Orthorhombic MoRh2Pt from first principles

This crystal was modelled from MoRu2Pt (Pmm2; itself made from Ru by substitution) by replacing Ru by Rh.

Structure relaxed by r2SCAN in the program VASP. Relaxed separately: the machine-learned potential PET-MAD-S 1.6.

Computing times, on virtual CPUs of a shared Intel Xeon server
Method | k-points | One run
r2SCAN (VASP) | 13×8×8 | 3.4 min on 1 CPU
LAK (VASP) | 13×8×8 | 3.2 min on 2 CPUs
PET-MAD-S 1.6 | n/a | under 1 s on 1 CPU
One run is the wall time to compute the 4-atom cell from scratch, at fixed geometry with those k-points, plus any analysis of its bands, orbitals and charges, which differs between methods.

The Fermi velocity is from interpolated bands, which at times puts it 10 to 20% too low. The density of states is a broadened average over interpolated bands, and can be 20% or more from the value at the Fermi level itself.

data_MoRh2Pt
_symmetry_space_group_name_H-M 'Pmm2'
_symmetry_Int_Tables_number 25
_cell_length_a 2.756
_cell_length_b 4.373
_cell_length_c 4.815
_cell_angle_alpha 90
_cell_angle_beta 90
_cell_angle_gamma 90
loop_
_atom_site_label
_atom_site_fract_x
_atom_site_fract_y
_atom_site_fract_z
Mo1 0 0.5 0.3402
Rh1 0.5 0 0.1646
Rh2 0 0 0.6586
Pt1 0.5 0.5 0.8367

Formation energy (eV/atom): r2SCAN gives −0.200, PET-MAD-S 1.6 gives −0.210
Volume per atom (Å³): r2SCAN gives 14.51, PET-MAD-S 1.6 gives 14.51
Bulk modulus (GPa): PET-MAD-S 1.6 gives 265
Density of states at E_F (states/eV per atom): r2SCAN gives 1.02
Mean Fermi velocity (10⁵ m/s): r2SCAN gives 3.6

It has no band gap in r2SCAN, and the states at the Fermi level are mainly Rh d and Mo d.

At 0 K, PET-MAD-S 1.6 finds no imaginary vibration in a supercell of 64 atoms.